Relaxed structures: TmBi2O4Br

In TmBi2O4Br, every O atom was replaced by S or Se. Each began in the structure of TmBi2O4Br, and the atoms and the lattice relaxed within its symmetry.

TmBi2O4Br (P4/mmm), spin-polarized, relaxed in HSE06 (our DFT code):
{"group": "P4/mmm", "cell": {"a": 3.849, "c": 9.277}, "sites": [["Bi", "2h", 0.5, 0.5, 0.2659], ["Br", "1b", 0, 0, 0.5], ["O", "4i", 0, 0.5, 0.1472], ["Tm", "1a", 0, 0, 0]]}

TmBi2S4Br (P4/mmm), spin-polarized, unstable to distortion according to a learned potential, relaxed in r2SCAN (VASP):
{"group": "P4/mmm", "cell": {"a": 4.619, "c": 9.86}, "sites": [["Bi", "2h", 0.5, 0.5, 0.3072], ["Br", "1b", 0, 0, 0.5], ["S", "4i", 0, 0.5, 0.1677], ["Tm", "1a", 0, 0, 0]]}

TmBi2S4Br (P4/mmm), spin-polarized, unstable to distortion according to a learned potential, relaxed in mBEEF (VASP):
{"group": "P4/mmm", "cell": {"a": 4.626, "c": 9.942}, "sites": [["Bi", "2h", 0.5, 0.5, 0.3043], ["Br", "1b", 0, 0, 0.5], ["S", "4i", 0, 0.5, 0.1676], ["Tm", "1a", 0, 0, 0]]}

TmBi2S4Br (P4/mmm), spin-polarized, unstable to distortion according to a learned potential, relaxed in HSE06 (our DFT code):
{"group": "P4/mmm", "cell": {"a": 4.602, "c": 10.009}, "sites": [["Bi", "2h", 0.5, 0.5, 0.3053], ["Br", "1b", 0, 0, 0.5], ["S", "4i", 0, 0.5, 0.1689], ["Tm", "1a", 0, 0, 0]]}

TmBi2Se4Br (P4/mmm), spin-polarized, unstable to distortion according to a learned potential, relaxed in r2SCAN (VASP):
{"group": "P4/mmm", "cell": {"a": 4.836, "c": 10.038}, "sites": [["Bi", "2h", 0.5, 0.5, 0.3173], ["Br", "1b", 0, 0, 0.5], ["Se", "4i", 0, 0.5, 0.173], ["Tm", "1a", 0, 0, 0]]}

TmBi2Se4Br (P4/mmm), spin-polarized, unstable to distortion according to a learned potential, relaxed in HSE06 (our DFT code):
{"group": "P4/mmm", "cell": {"a": 4.813, "c": 10.327}, "sites": [["Bi", "2h", 0.5, 0.5, 0.3161], ["Br", "1b", 0, 0, 0.5], ["Se", "4i", 0, 0.5, 0.1763], ["Tm", "1a", 0, 0, 0]]}
